Relaxed structures: WP2

Biaxial strain was applied to WP2 in the (100) plane. Positive strain is tensile. The atoms and the rest of the lattice relaxed, so that the only stress is the imposed one.

WP2 (C2/m), relaxed in rMS-RPBEl (VASP):
{"group": "C2/m", "cell": {"a": 8.484, "b": 3.166, "c": 7.471, "beta": 119.28}, "sites": [["P", "4i", 0.1004, 0.5, 0.8995], ["P", "4i", 0.1374, 0, 0.5242], ["W", "4i", 0.1581, 0, 0.2068]]}

WP2 (C2/m), -3% biaxial strain in the (100) plane, relaxed in r2SCAN (our DFT code):
{"group": "C2/m", "cell": {"a": 8.532, "b": 3.094, "c": 7.251, "beta": 117.96}, "sites": [["P", "4i", 0.1007, 0.5, 0.8995], ["P", "4i", 0.1373, 0, 0.5274], ["W", "4i", 0.1567, 0, 0.205]]}

WP2 (C2/m), -3% biaxial strain in the (100) plane, relaxed in PBEsol (our DFT code):
{"group": "C2/m", "cell": {"a": 8.515, "b": 3.053, "c": 7.226, "beta": 117.83}, "sites": [["P", "4i", 0.1016, 0.5, 0.8969], ["P", "4i", 0.1377, 0, 0.5276], ["W", "4i", 0.1557, 0, 0.2043]]}

WP2 (C2/m), -3% biaxial strain in the (100) plane, relaxed in rMS-RPBEl (VASP):
{"group": "C2/m", "cell": {"a": 8.535, "b": 3.071, "c": 7.247, "beta": 117.95}, "sites": [["P", "4i", 0.1011, 0.5, 0.8974], ["P", "4i", 0.1364, 0, 0.5267], ["W", "4i", 0.1565, 0, 0.205]]}

WP2 (C2/m), -3% biaxial strain in the (100) plane, relaxed in HSE06 (our DFT code):
{"group": "C2/m", "cell": {"a": 8.499, "b": 3.06, "c": 7.245, "beta": 118.22}, "sites": [["P", "4i", 0.1008, 0.5, 0.8981], ["P", "4i", 0.1362, 0, 0.5256], ["W", "4i", 0.1574, 0, 0.2057]]}

WP2 (C2/m), -1.5% biaxial strain in the (100) plane, relaxed in r2SCAN (our DFT code):
{"group": "C2/m", "cell": {"a": 8.505, "b": 3.142, "c": 7.363, "beta": 118.63}, "sites": [["P", "4i", 0.1006, 0.5, 0.9005], ["P", "4i", 0.1378, 0, 0.5261], ["W", "4i", 0.1574, 0, 0.2059]]}

WP2 (C2/m), -1.5% biaxial strain in the (100) plane, relaxed in PBEsol (our DFT code):
{"group": "C2/m", "cell": {"a": 8.484, "b": 3.101, "c": 7.338, "beta": 118.55}, "sites": [["P", "4i", 0.1015, 0.5, 0.8984], ["P", "4i", 0.1381, 0, 0.5259], ["W", "4i", 0.1568, 0, 0.2053]]}

WP2 (C2/m), -1.5% biaxial strain in the (100) plane, relaxed in rMS-RPBEl (VASP):
{"group": "C2/m", "cell": {"a": 8.508, "b": 3.118, "c": 7.359, "beta": 118.65}, "sites": [["P", "4i", 0.1009, 0.5, 0.8988], ["P", "4i", 0.1368, 0, 0.5252], ["W", "4i", 0.1574, 0, 0.206]]}

WP2 (C2/m), -1.5% biaxial strain in the (100) plane, relaxed in HSE06 (our DFT code):
{"group": "C2/m", "cell": {"a": 8.473, "b": 3.107, "c": 7.357, "beta": 118.85}, "sites": [["P", "4i", 0.1006, 0.5, 0.8991], ["P", "4i", 0.1368, 0, 0.5244], ["W", "4i", 0.158, 0, 0.2065]]}

WP2 (C2/m), +1.5% biaxial strain in the (100) plane, relaxed in r2SCAN (our DFT code):
{"group": "C2/m", "cell": {"a": 8.464, "b": 3.238, "c": 7.587, "beta": 119.89}, "sites": [["P", "4i", 0.0992, 0.5, 0.9008], ["P", "4i", 0.1391, 0, 0.5246], ["W", "4i", 0.1585, 0, 0.2073]]}

WP2 (C2/m), +1.5% biaxial strain in the (100) plane, relaxed in PBEsol (our DFT code):
{"group": "C2/m", "cell": {"a": 8.434, "b": 3.195, "c": 7.561, "beta": 119.85}, "sites": [["P", "4i", 0.1005, 0.5, 0.8998], ["P", "4i", 0.1392, 0, 0.5238], ["W", "4i", 0.1583, 0, 0.2069]]}

WP2 (C2/m), +1.5% biaxial strain in the (100) plane, relaxed in rMS-RPBEl (VASP):
{"group": "C2/m", "cell": {"a": 8.466, "b": 3.213, "c": 7.583, "beta": 119.91}, "sites": [["P", "4i", 0.0998, 0.5, 0.8997], ["P", "4i", 0.138, 0, 0.5235], ["W", "4i", 0.1587, 0, 0.2074]]}

WP2 (C2/m), +1.5% biaxial strain in the (100) plane, relaxed in HSE06 (our DFT code):
{"group": "C2/m", "cell": {"a": 8.429, "b": 3.202, "c": 7.581, "beta": 120.04}, "sites": [["P", "4i", 0.0989, 0.5, 0.8992], ["P", "4i", 0.1382, 0, 0.5231], ["W", "4i", 0.159, 0, 0.2078]]}

WP2 (C2/m), +3% biaxial strain in the (100) plane, relaxed in r2SCAN (our DFT code):
{"group": "C2/m", "cell": {"a": 8.448, "b": 3.285, "c": 7.699, "beta": 120.5}, "sites": [["P", "4i", 0.0982, 0.5, 0.9003], ["P", "4i", 0.1398, 0, 0.5243], ["W", "4i", 0.1588, 0, 0.2078]]}

WP2 (C2/m), +3% biaxial strain in the (100) plane, relaxed in PBEsol (our DFT code):
{"group": "C2/m", "cell": {"a": 8.414, "b": 3.242, "c": 7.672, "beta": 120.47}, "sites": [["P", "4i", 0.0997, 0.5, 0.8998], ["P", "4i", 0.1399, 0, 0.5232], ["W", "4i", 0.159, 0, 0.2076]]}

WP2 (C2/m), +3% biaxial strain in the (100) plane, relaxed in rMS-RPBEl (VASP):
{"group": "C2/m", "cell": {"a": 8.449, "b": 3.261, "c": 7.695, "beta": 120.52}, "sites": [["P", "4i", 0.0988, 0.5, 0.8995], ["P", "4i", 0.1387, 0, 0.523], ["W", "4i", 0.1592, 0, 0.2081]]}

WP2 (C2/m), +3% biaxial strain in the (100) plane, relaxed in HSE06 (our DFT code):
{"group": "C2/m", "cell": {"a": 8.414, "b": 3.249, "c": 7.693, "beta": 120.61}, "sites": [["P", "4i", 0.098, 0.5, 0.8989], ["P", "4i", 0.1389, 0, 0.5229], ["W", "4i", 0.1594, 0, 0.2084]]}

WP2 (C2/m), +3% biaxial strain in the (100) plane, other dimensions held, relaxed in r2SCAN (our DFT code):
{"group": "C2/m", "cell": {"a": 8.544, "b": 3.285, "c": 7.699, "beta": 120.0}, "sites": [["P", "4i", 0.0977, 0.5, 0.9004], ["P", "4i", 0.1399, 0, 0.5253], ["W", "4i", 0.1581, 0, 0.2075]]}

WP2 (C2/m), +3% biaxial strain in the (100) plane, other dimensions held, relaxed in PBEsol (our DFT code):
{"group": "C2/m", "cell": {"a": 8.517, "b": 3.242, "c": 7.673, "beta": 119.96}, "sites": [["P", "4i", 0.0994, 0.5, 0.9], ["P", "4i", 0.14, 0, 0.5245], ["W", "4i", 0.1581, 0, 0.2071]]}

WP2 (C2/m), +3% biaxial strain in the (100) plane, other dimensions held, relaxed in rMS-RPBEl (VASP):
{"group": "C2/m", "cell": {"a": 8.545, "b": 3.261, "c": 7.695, "beta": 120.01}, "sites": [["P", "4i", 0.0985, 0.5, 0.8998], ["P", "4i", 0.1388, 0, 0.5242], ["W", "4i", 0.1583, 0, 0.2077]]}

WP2 (C2/m), +3% biaxial strain in the (100) plane, other dimensions held, relaxed in HSE06 (our DFT code):
{"group": "C2/m", "cell": {"a": 8.512, "b": 3.249, "c": 7.693, "beta": 120.18}, "sites": [["P", "4i", 0.0974, 0.5, 0.8989], ["P", "4i", 0.1389, 0, 0.5238], ["W", "4i", 0.1587, 0, 0.2081]]}
